Relaxed structures: Mg2As2O7

In Mg2As2O7, every Mg atom was replaced by Ca, Zn or Cd. Each began in the structure of Mg2As2O7, and the atoms and the lattice relaxed within its symmetry.

Mg2As2O7 (P-1), relaxed in r2SCAN (VASP):
{"group": "P-1", "cell": {"a": 4.806, "b": 5.408, "c": 10.676, "alpha": 103.05, "beta": 100.21, "gamma": 98.54}, "sites": [["As", "2i", 0.3763, 0.2608, 0.8589], ["As", "2i", 0.4399, 0.1863, 0.3608], ["Mg", "2i", 0.0054, 0.2932, 0.0868], ["Mg", "2i", 0.054, 0.2913, 0.5848], ["O", "2i", 0.1641, 0.438, 0.7883], ["O", "2i", 0.2033, 0.0765, 0.9395], ["O", "2i", 0.2085, 0.0587, 0.4414], ["O", "2i", 0.2645, 0.6084, 0.5394], ["O", "2i", 0.2837, 0.6046, 0.0558], ["O", "2i", 0.2863, 0.3123, 0.2468], ["O", "2i", 0.4104, 0.0789, 0.7056]]}

Mg2As2O7 (P-1), relaxed in rSCAN (VASP):
{"group": "P-1", "cell": {"a": 4.798, "b": 5.392, "c": 10.649, "alpha": 103.02, "beta": 100.25, "gamma": 98.51}, "sites": [["As", "2i", 0.3759, 0.2616, 0.859], ["As", "2i", 0.4402, 0.186, 0.3609], ["Mg", "2i", 0.0056, 0.2928, 0.0867], ["Mg", "2i", 0.0544, 0.2912, 0.5848], ["O", "2i", 0.1632, 0.4389, 0.7882], ["O", "2i", 0.2028, 0.0765, 0.9393], ["O", "2i", 0.208, 0.0585, 0.4412], ["O", "2i", 0.2643, 0.6082, 0.539], ["O", "2i", 0.2838, 0.6042, 0.0555], ["O", "2i", 0.2877, 0.3118, 0.2462], ["O", "2i", 0.41, 0.08, 0.7053]]}

Mg2As2O7 (P-1), relaxed in r2SCAN-L (VASP):
{"group": "P-1", "cell": {"a": 4.809, "b": 5.41, "c": 10.695, "alpha": 102.77, "beta": 100.51, "gamma": 98.42}, "sites": [["As", "2i", 0.3739, 0.2641, 0.8589], ["As", "2i", 0.4429, 0.1819, 0.3603], ["Mg", "2i", 0.0058, 0.2912, 0.0863], ["Mg", "2i", 0.0598, 0.2904, 0.5851], ["O", "2i", 0.1574, 0.4421, 0.788], ["O", "2i", 0.2022, 0.0767, 0.9394], ["O", "2i", 0.2062, 0.0573, 0.4402], ["O", "2i", 0.2625, 0.6095, 0.5386], ["O", "2i", 0.2829, 0.6038, 0.0555], ["O", "2i", 0.296, 0.305, 0.2423], ["O", "2i", 0.4054, 0.0888, 0.7023]]}

Ca2As2O7 (P-1), relaxed in r2SCAN (VASP):
{"group": "P-1", "cell": {"a": 4.916, "b": 5.858, "c": 11.593, "alpha": 76.84, "beta": 79.66, "gamma": 83.33}, "sites": [["As", "2i", 0.4067, 0.6268, 0.1422], ["As", "2i", 0.4133, 0.1489, 0.6336], ["Ca", "2i", 0.0033, 0.7106, 0.5997], ["Ca", "2i", 0.0071, 0.7906, 0.9069], ["O", "2i", 0.2178, 0.395, 0.2026], ["O", "2i", 0.2212, 0.3591, 0.5523], ["O", "2i", 0.226, 0.8559, 0.0665], ["O", "2i", 0.2312, 0.9238, 0.7138], ["O", "2i", 0.2844, 0.9402, 0.4421], ["O", "2i", 0.2859, 0.4381, 0.9375], ["O", "2i", 0.4837, 0.6885, 0.2731]]}

Ca2As2O7 (P-1), relaxed in PBEsol (VASP):
{"group": "P-1", "cell": {"a": 4.918, "b": 5.841, "c": 11.559, "alpha": 76.97, "beta": 79.56, "gamma": 83.35}, "sites": [["As", "2i", 0.4054, 0.6259, 0.1415], ["As", "2i", 0.4124, 0.1481, 0.6324], ["Ca", "2i", 0.0022, 0.7102, 0.5999], ["Ca", "2i", 0.0079, 0.7909, 0.9068], ["O", "2i", 0.2151, 0.3916, 0.2026], ["O", "2i", 0.2185, 0.3612, 0.5512], ["O", "2i", 0.2242, 0.8579, 0.0653], ["O", "2i", 0.2295, 0.9212, 0.7143], ["O", "2i", 0.2828, 0.9423, 0.4446], ["O", "2i", 0.2841, 0.4393, 0.9391], ["O", "2i", 0.4802, 0.6834, 0.2757]]}

Zn2As2O7 (P-1), relaxed in PBEsol (VASP):
{"group": "P-1", "cell": {"a": 4.858, "b": 5.492, "c": 10.569, "alpha": 104.14, "beta": 99.6, "gamma": 98.59}, "sites": [["As", "2i", 0.3772, 0.2618, 0.8626], ["As", "2i", 0.4331, 0.1981, 0.3616], ["O", "2i", 0.1631, 0.4276, 0.7838], ["O", "2i", 0.2018, 0.0767, 0.9435], ["O", "2i", 0.2065, 0.0646, 0.4444], ["O", "2i", 0.2656, 0.6024, 0.5357], ["O", "2i", 0.2841, 0.5942, 0.0479], ["O", "2i", 0.2874, 0.3417, 0.2532], ["O", "2i", 0.4263, 0.0679, 0.712], ["Zn", "2i", 0.0006, 0.7085, 0.9093], ["Zn", "2i", 0.0389, 0.2936, 0.5848]]}

Cd2As2O7 (P-1), relaxed in PBEsol (VASP):
{"group": "P-1", "cell": {"a": 4.916, "b": 5.712, "c": 11.383, "alpha": 76.12, "beta": 79.52, "gamma": 83.25}, "sites": [["As", "2i", 0.4042, 0.6317, 0.1402], ["As", "2i", 0.4177, 0.1397, 0.6313], ["Cd", "2i", 0.002, 0.7958, 0.9046], ["Cd", "2i", 0.0031, 0.294, 0.3993], ["O", "2i", 0.2201, 0.3852, 0.2056], ["O", "2i", 0.2249, 0.3713, 0.5531], ["O", "2i", 0.2258, 0.8628, 0.0538], ["O", "2i", 0.2324, 0.9057, 0.7143], ["O", "2i", 0.2781, 0.4373, 0.935], ["O", "2i", 0.2822, 0.9496, 0.453], ["O", "2i", 0.4295, 0.7301, 0.2722]]}

Cd2As2O7 (P-1), relaxed in rSCAN (VASP):
{"group": "P-1", "cell": {"a": 4.887, "b": 5.718, "c": 11.419, "alpha": 75.85, "beta": 79.42, "gamma": 83.13}, "sites": [["As", "2i", 0.4057, 0.6308, 0.1401], ["As", "2i", 0.4169, 0.1424, 0.6332], ["Cd", "2i", 0.0017, 0.2936, 0.3997], ["Cd", "2i", 0.0028, 0.7956, 0.9043], ["O", "2i", 0.2202, 0.3889, 0.2057], ["O", "2i", 0.2246, 0.3682, 0.5536], ["O", "2i", 0.2255, 0.8609, 0.0565], ["O", "2i", 0.2315, 0.9094, 0.7134], ["O", "2i", 0.2809, 0.4386, 0.9366], ["O", "2i", 0.283, 0.9454, 0.4484], ["O", "2i", 0.4525, 0.7234, 0.2684]]}

Cd2As2O7 (P-1), relaxed in r2SCAN-L (VASP):
{"group": "P-1", "cell": {"a": 4.901, "b": 5.74, "c": 11.493, "alpha": 75.79, "beta": 79.44, "gamma": 83.28}, "sites": [["As", "2i", 0.4048, 0.629, 0.1415], ["As", "2i", 0.4204, 0.1451, 0.6325], ["Cd", "2i", 0.0046, 0.7974, 0.905], ["Cd", "2i", 0.0049, 0.2941, 0.3985], ["O", "2i", 0.2203, 0.3832, 0.2041], ["O", "2i", 0.2254, 0.3707, 0.5533], ["O", "2i", 0.2276, 0.8604, 0.0562], ["O", "2i", 0.2356, 0.9119, 0.7151], ["O", "2i", 0.2772, 0.4361, 0.9334], ["O", "2i", 0.2815, 0.9455, 0.4505], ["O", "2i", 0.4304, 0.7142, 0.2754]]}

Cd2As2O7 (P-1), held on the lattice of Mg2As2O7, relaxed in r2SCAN (VASP):
{"group": "P-1", "cell": {"a": 4.807, "b": 5.405, "c": 10.674, "alpha": 103.0, "beta": 100.26, "gamma": 98.49}, "sites": [["As", "2i", 0.4325, 0.2193, 0.3725], ["As", "2i", 0.4449, 0.2319, 0.8541], ["Cd", "2i", 0.011, 0.3175, 0.6188], ["Cd", "2i", 0.0363, 0.7318, 0.9136], ["O", "2i", 0.1953, 0.7017, 0.1141], ["O", "2i", 0.2208, 0.3512, 0.277], ["O", "2i", 0.2451, 0.057, 0.4551], ["O", "2i", 0.2777, 0.5696, 0.5348], ["O", "2i", 0.3018, 0.1365, 0.9715], ["O", "2i", 0.3025, 0.4726, 0.8104], ["O", "2i", 0.3552, 0.9725, 0.7154]]}

Cd2As2O7 (P-1), held on the lattice of Mg2As2O7, relaxed in PBEsol (VASP):
{"group": "P-1", "cell": {"a": 4.822, "b": 5.425, "c": 10.697, "alpha": 103.17, "beta": 100.24, "gamma": 98.32}, "sites": [["As", "2i", 0.4297, 0.225, 0.3743], ["As", "2i", 0.4417, 0.2264, 0.854], ["Cd", "2i", 0.012, 0.3162, 0.6185], ["Cd", "2i", 0.0326, 0.7278, 0.9135], ["O", "2i", 0.1966, 0.7032, 0.1133], ["O", "2i", 0.2217, 0.3595, 0.277], ["O", "2i", 0.2435, 0.0563, 0.456], ["O", "2i", 0.2759, 0.5641, 0.5321], ["O", "2i", 0.2965, 0.1294, 0.9716], ["O", "2i", 0.2988, 0.4694, 0.81], ["O", "2i", 0.3519, 0.9653, 0.714]]}
